Relaxed structures: Ti2WAl

In Ti2WAl, every Al atom was replaced by Ni, Cu or In. Each began in the structure of Ti2WAl, and the atoms and the lattice relaxed within its symmetry.

Ti2WAl (P4/mmm), relaxed in WC (GPAW):
{"group": "P4/mmm", "cell": {"a": 3.231, "c": 6.058}, "sites": [["Al", "1d", 0.5, 0.5, 0.5], ["Ti", "2g", 0, 0, 0.2376], ["W", "1c", 0.5, 0.5, 0]]}

Ti2WAl (P4/mmm), relaxed in r2SCAN-L (VASP):
{"group": "P4/mmm", "cell": {"a": 3.253, "c": 6.084}, "sites": [["Al", "1d", 0.5, 0.5, 0.5], ["Ti", "2g", 0, 0, 0.2395], ["W", "1c", 0.5, 0.5, 0]]}

Ti2WNi (P4/mmm), relaxed in WC (GPAW):
{"group": "P4/mmm", "cell": {"a": 3.101, "c": 6.006}, "sites": [["Ni", "1d", 0.5, 0.5, 0.5], ["Ti", "2g", 0, 0, 0.255], ["W", "1c", 0.5, 0.5, 0]]}

Ti2WNi (P4/mmm), relaxed in r2SCAN-L (VASP):
{"group": "P4/mmm", "cell": {"a": 3.125, "c": 6.079}, "sites": [["Ni", "1d", 0.5, 0.5, 0.5], ["Ti", "2g", 0, 0, 0.2549], ["W", "1c", 0.5, 0.5, 0]]}

Ti2WNi (P4/mmm), relaxed in HSE06 (our DFT code):
{"group": "P4/mmm", "cell": {"a": 3.111, "c": 6.065}, "sites": [["Ni", "1d", 0.5, 0.5, 0.5], ["Ti", "2g", 0, 0, 0.2531], ["W", "1c", 0.5, 0.5, 0]]}

Ti2WCu (P4/mmm), relaxed in WC (GPAW):
{"group": "P4/mmm", "cell": {"a": 3.162, "c": 5.962}, "sites": [["Cu", "1d", 0.5, 0.5, 0.5], ["Ti", "2g", 0, 0, 0.247], ["W", "1c", 0.5, 0.5, 0]]}

Ti2WCu (P4/mmm), relaxed in r2SCAN-L (VASP):
{"group": "P4/mmm", "cell": {"a": 3.185, "c": 6.04}, "sites": [["Cu", "1d", 0.5, 0.5, 0.5], ["Ti", "2g", 0, 0, 0.2467], ["W", "1c", 0.5, 0.5, 0]]}

Ti2WCu (P4/mmm), relaxed in HSE06 (our DFT code):
{"group": "P4/mmm", "cell": {"a": 3.176, "c": 6.075}, "sites": [["Cu", "1d", 0.5, 0.5, 0.5], ["Ti", "2g", 0, 0, 0.2414], ["W", "1c", 0.5, 0.5, 0]]}

Ti2WIn (P4/mmm), relaxed in WC (GPAW):
{"group": "P4/mmm", "cell": {"a": 3.269, "c": 6.37}, "sites": [["In", "1d", 0.5, 0.5, 0.5], ["Ti", "2g", 0, 0, 0.2218], ["W", "1c", 0.5, 0.5, 0]]}

Ti2WIn (P4/mmm), relaxed in r2SCAN+rVV10 (our DFT code):
{"group": "P4/mmm", "cell": {"a": 3.285, "c": 6.386}, "sites": [["In", "1d", 0.5, 0.5, 0.5], ["Ti", "2g", 0, 0, 0.2219], ["W", "1c", 0.5, 0.5, 0]]}

Ti2WIn (P4/mmm), relaxed in r2SCAN-L (VASP):
{"group": "P4/mmm", "cell": {"a": 3.303, "c": 6.429}, "sites": [["In", "1d", 0.5, 0.5, 0.5], ["Ti", "2g", 0, 0, 0.2216], ["W", "1c", 0.5, 0.5, 0]]}

Ti2WIn (P4/mmm), relaxed in HSE06 (our DFT code):
{"group": "P4/mmm", "cell": {"a": 3.288, "c": 6.396}, "sites": [["In", "1d", 0.5, 0.5, 0.5], ["Ti", "2g", 0, 0, 0.2208], ["W", "1c", 0.5, 0.5, 0]]}

Ti2WCu (P4/mmm), held on the lattice of Ti2WAl, relaxed in r2SCAN (our DFT code):
{"group": "P4/mmm", "cell": {"a": 3.248, "c": 6.103}, "sites": [["Cu", "1d", 0.5, 0.5, 0.5], ["Ti", "2g", 0, 0, 0.2432], ["W", "1c", 0.5, 0.5, 0]]}

Ti2WCu (P4/mmm), held on the lattice of Ti2WAl, relaxed in PBEsol (our DFT code):
{"group": "P4/mmm", "cell": {"a": 3.227, "c": 6.055}, "sites": [["Cu", "1d", 0.5, 0.5, 0.5], ["Ti", "2g", 0, 0, 0.2436], ["W", "1c", 0.5, 0.5, 0]]}

Ti2WCu (P4/mmm), held on the lattice of Ti2WAl, relaxed in WC (GPAW):
{"group": "P4/mmm", "cell": {"a": 3.231, "c": 6.058}, "sites": [["Cu", "1d", 0.5, 0.5, 0.5], ["Ti", "2g", 0, 0, 0.2435], ["W", "1c", 0.5, 0.5, 0]]}

Ti2WCu (P4/mmm), held on the lattice of Ti2WAl, relaxed in r2SCAN+rVV10 (our DFT code):
{"group": "P4/mmm", "cell": {"a": 3.241, "c": 6.088}, "sites": [["Cu", "1d", 0.5, 0.5, 0.5], ["Ti", "2g", 0, 0, 0.2438], ["W", "1c", 0.5, 0.5, 0]]}

Ti2WCu (P4/mmm), held on the lattice of Ti2WAl, relaxed in r2SCAN-L (VASP):
{"group": "P4/mmm", "cell": {"a": 3.253, "c": 6.085}, "sites": [["Cu", "1d", 0.5, 0.5, 0.5], ["Ti", "2g", 0, 0, 0.2439], ["W", "1c", 0.5, 0.5, 0]]}

Ti2WCu (P4/mmm), held on the lattice of Ti2WAl, relaxed in HSE06 (our DFT code):
{"group": "P4/mmm", "cell": {"a": 3.247, "c": 6.088}, "sites": [["Cu", "1d", 0.5, 0.5, 0.5], ["Ti", "2g", 0, 0, 0.2386], ["W", "1c", 0.5, 0.5, 0]]}
